Relaxed structures: ZnSiP2

In ZnSiP2, one Zn atom in 8 was replaced by Ca, Sc or Hf. All runs used one cell of 32 atoms, in which the atoms and the lattice relaxed.

Ca substituting for Zn in ZnSiP2 (I-42d), 1 in 8, relaxed in r2SCAN (VASP):
{"group": "I-4", "cell": {"a": 7.72, "c": 20.945}, "sites": [["Ca", "2b", 0, 0, 0.5], ["P", "8g", 0.0079, 0.7647, 0.8095], ["P", "8g", 0.0094, 0.2593, 0.0615], ["P", "8g", 0.0107, 0.7569, 0.3136], ["P", "8g", 0.0115, 0.2817, 0.5715], ["Si", "4e", 0, 0, 0.2534], ["Si", "4f", 0, 0.5, 0.5022], ["Si", "8g", 0.2443, 0.7557, 0.8731], ["Zn", "2a", 0, 0, 0], ["Zn", "2c", 0, 0.5, 0.25], ["Zn", "2d", 0, 0.5, 0.75], ["Zn", "8g", 0.2436, 0.7521, 0.1267]]}

Ca substituting for Zn in ZnSiP2 (I-42d), 1 in 8, relaxed in PBEsol (VASP):
{"group": "I-4", "cell": {"a": 7.689, "c": 20.93}, "sites": [["Ca", "2b", 0, 0, 0.5], ["P", "8g", 0.0061, 0.7634, 0.8094], ["P", "8g", 0.0081, 0.258, 0.0614], ["P", "8g", 0.0097, 0.7554, 0.3136], ["P", "8g", 0.0102, 0.2807, 0.5718], ["Si", "4e", 0, 0, 0.2535], ["Si", "4f", 0, 0.5, 0.5021], ["Si", "8g", 0.2438, 0.2439, 0.127], ["Zn", "2a", 0, 0, 0], ["Zn", "2c", 0, 0.5, 0.25], ["Zn", "2d", 0, 0.5, 0.75], ["Zn", "8g", 0.2432, 0.7515, 0.1268]]}

Ca substituting for Zn in ZnSiP2 (I-42d), 1 in 8, relaxed in BEEF-vdW (VASP):
{"group": "I-4", "cell": {"a": 7.807, "c": 21.064}, "sites": [["Ca", "2b", 0, 0, 0.5], ["P", "8g", 0.0091, 0.7655, 0.8097], ["P", "8g", 0.0106, 0.2607, 0.0615], ["P", "8g", 0.0122, 0.7586, 0.3136], ["P", "8g", 0.0131, 0.2811, 0.5707], ["Si", "4e", 0, 0, 0.2531], ["Si", "4f", 0, 0.5, 0.5021], ["Si", "8g", 0.2444, 0.7553, 0.8732], ["Zn", "2a", 0, 0, 0], ["Zn", "2c", 0, 0.5, 0.25], ["Zn", "2d", 0, 0.5, 0.75], ["Zn", "8g", 0.2444, 0.7517, 0.1266]]}

Sc substituting for Zn in ZnSiP2 (I-42d), 1 in 8, spin-polarized, relaxed in r2SCAN (VASP):
{"group": "I-4", "cell": {"a": 7.679, "c": 20.859}, "sites": [["P", "8g", 0.0076, 0.7613, 0.8111], ["P", "8g", 0.0093, 0.2584, 0.0622], ["P", "8g", 0.0094, 0.7579, 0.3128], ["P", "8g", 0.0108, 0.2714, 0.5672], ["Sc", "2b", 0, 0, 0.5], ["Si", "4e", 0, 0, 0.2515], ["Si", "4f", 0, 0.5, 0.0001], ["Si", "8g", 0.2459, 0.2476, 0.1265], ["Zn", "2a", 0, 0, 0], ["Zn", "2c", 0, 0.5, 0.25], ["Zn", "2d", 0, 0.5, 0.75], ["Zn", "8g", 0.2454, 0.7501, 0.1261]]}

Sc substituting for Zn in ZnSiP2 (I-42d), 1 in 8, spin-polarized, relaxed in PBEsol (VASP):
{"group": "I-4", "cell": {"a": 7.652, "c": 20.83}, "sites": [["P", "8g", 0.0059, 0.76, 0.8111], ["P", "8g", 0.0081, 0.7566, 0.3127], ["P", "8g", 0.0081, 0.257, 0.0622], ["P", "8g", 0.0098, 0.2704, 0.5674], ["Sc", "2b", 0, 0, 0.5], ["Si", "4e", 0, 0, 0.2515], ["Si", "4f", 0, 0.5, 0.0002], ["Si", "8g", 0.2456, 0.2475, 0.1267], ["Zn", "2a", 0, 0, 0], ["Zn", "2c", 0, 0.5, 0.25], ["Zn", "2d", 0, 0.5, 0.75], ["Zn", "8g", 0.2453, 0.7497, 0.1259]]}

Sc substituting for Zn in ZnSiP2 (I-42d), 1 in 8, spin-polarized, relaxed in BEEF-vdW (VASP):
{"group": "I-4", "cell": {"a": 7.763, "c": 20.998}, "sites": [["P", "8g", 0.009, 0.7623, 0.8113], ["P", "8g", 0.0106, 0.7595, 0.3128], ["P", "8g", 0.0108, 0.2598, 0.0623], ["P", "8g", 0.0123, 0.2707, 0.5665], ["Sc", "2b", 0, 0, 0.5], ["Si", "4e", 0, 0, 0.2513], ["Si", "4f", 0, 0.5, 0], ["Si", "8g", 0.2464, 0.2479, 0.1264], ["Zn", "2a", 0, 0, 0], ["Zn", "2c", 0, 0.5, 0.25], ["Zn", "2d", 0, 0.5, 0.75], ["Zn", "8g", 0.246, 0.75, 0.1258]]}

Hf substituting for Zn in ZnSiP2 (I-42d), 1 in 8, spin-polarized, relaxed in r2SCAN (VASP):
{"group": "I-4", "cell": {"a": 7.659, "c": 20.978}, "sites": [["Hf", "2b", 0, 0, 0.5], ["P", "8g", 0.0067, 0.7613, 0.8109], ["P", "8g", 0.0095, 0.7576, 0.3129], ["P", "8g", 0.0098, 0.258, 0.0624], ["P", "8g", 0.0107, 0.2691, 0.5659], ["Si", "4e", 0, 0, 0.2518], ["Si", "4f", 0, 0.5, 0.001], ["Si", "8g", 0.2463, 0.2466, 0.1268], ["Zn", "2a", 0, 0, 0], ["Zn", "2c", 0, 0.5, 0.25], ["Zn", "2d", 0, 0.5, 0.75], ["Zn", "8g", 0.2458, 0.7499, 0.1259]]}

Hf substituting for Zn in ZnSiP2 (I-42d), 1 in 8, spin-polarized, relaxed in PBEsol (VASP) (doubtful):
{"group": "I-4", "cell": {"a": 7.631, "c": 20.919}, "sites": [["Hf", "2b", 0, 0, 0.5], ["P", "8g", 0.0052, 0.7592, 0.8113], ["P", "8g", 0.0071, 0.7567, 0.3124], ["P", "8g", 0.0089, 0.2565, 0.0624], ["P", "8g", 0.01, 0.2673, 0.5666], ["Si", "4e", 0, 0, 0.2511], ["Si", "4f", 0, 0.5, 0.0011], ["Si", "8g", 0.2456, 0.2487, 0.1271], ["Zn", "2a", 0, 0, 0], ["Zn", "2c", 0, 0.5, 0.25], ["Zn", "2d", 0, 0.5, 0.75], ["Zn", "8g", 0.2447, 0.7488, 0.1257]]}

Hf substituting for Zn in ZnSiP2 (I-42d), 1 in 8, spin-polarized, relaxed in BEEF-vdW (VASP):
{"group": "I-4", "cell": {"a": 7.743, "c": 21.125}, "sites": [["Hf", "2b", 0, 0, 0.5], ["P", "8g", 0.0083, 0.7623, 0.811], ["P", "8g", 0.0106, 0.7591, 0.3129], ["P", "8g", 0.0114, 0.2593, 0.0625], ["P", "8g", 0.0121, 0.2689, 0.5653], ["Si", "4e", 0, 0, 0.2516], ["Si", "4f", 0, 0.5, 0.0011], ["Si", "8g", 0.2468, 0.2471, 0.1266], ["Zn", "2a", 0, 0, 0], ["Zn", "2c", 0, 0.5, 0.25], ["Zn", "2d", 0, 0.5, 0.75], ["Zn", "8g", 0.246, 0.7498, 0.1257]]}
